Computed properties of Sn4Pb2SeTe5 (P3m1)

This crystal was derived from Sn4Ge2SeTe5 (P3m1; itself made from Sn2GeTe3 by substitution) by replacing Ge by Pb.

The geometry is from PBEsol (our DFT code, 420 eV cutoff) under symmetry constraints. Single-point runs followed with the hybrid HSE06 (VASP). Values from the machine-learned potential PET-OMat-S follow a separate relaxation.

Computing times, on virtual CPUs of a shared Intel Xeon server
Method | k-points | One run
PBEsol (our DFT code) | 8×8×2 | 2.3 min on 1 CPU
r2SCAN (our DFT code) | 8×8×2 | 2.2 min on 1 CPU
TASK (VASP) | 8×8×2 | not given
B1WC (VASP) | 4×4×1 | not given
HSE06 (VASP) | 5×5×1 | not given
PET-OMat-S | n/a | under 1 s on 1 CPU
One run is the wall time to compute the 12-atom cell from scratch, at fixed geometry with those k-points, plus any analysis of its bands, orbitals and charges, which differs between methods. Semilocal runs correct the energies, forces and stresses of B1WC (VASP) for a coarse k-mesh, and a single run's time leaves them out.

Spin-orbit coupling is left out of the properties listed below, though the crystal holds Pb and Te.

The crystal is trigonal (P3m1). Its primitive cell in POSCAR format:
Sn4Pb2SeTe5
1.0
4.4414 0 0
-2.2207 3.8464 0
0 0 21.7701
Pb Se Sn Te
2 1 4 5
Direct
0 0 0.2411
0 0 0.7519
0.3333 0.6667 0.163
0.3333 0.6667 0.4131
0.6667 0.3333 0.0914
0.3333 0.6667 0.9238
0.6667 0.3333 0.58
0.6667 0.3333 0.3297
0 0 0.0068
0.3333 0.6667 0.6627
0.6667 0.3333 0.8401
0 0 0.4963

Property | Method and value
Band gap (eV) | PBEsol gives 0.04, HSE06 gives 0.31
Formation energy (eV/atom) | PBEsol gives −0.342, PET-OMat-S gives −0.357
Volume per atom (Å³) | PBEsol gives 30.99, PET-OMat-S gives 32.82
Bulk modulus (GPa) | PBEsol gives 47
Shear modulus (GPa) | PBEsol gives 29
Debye temperature from elasticity (K) | PBEsol gives 213

The PBEsol gap is so narrow that the bands may be crossed or inverted. TASK in the program VASP disagrees on the band gap, giving 0.64 eV.

The polar vibrations of monochalcogenides of Ge, Sn or Pb are sensitive to the pseudopotential, the basis and, with a narrow gap or none, the k-mesh. Under one functional, two programs can differ on them by tens of cm⁻¹, and even on whether the cell is stable, so a difference between methods needn't come from the functional. At 0 K, PBEsol finds no imaginary vibration at the zone centre, though r2SCAN in our DFT code finds it unstable, with imaginary vibration at the zone centre (down to 39i cm⁻¹).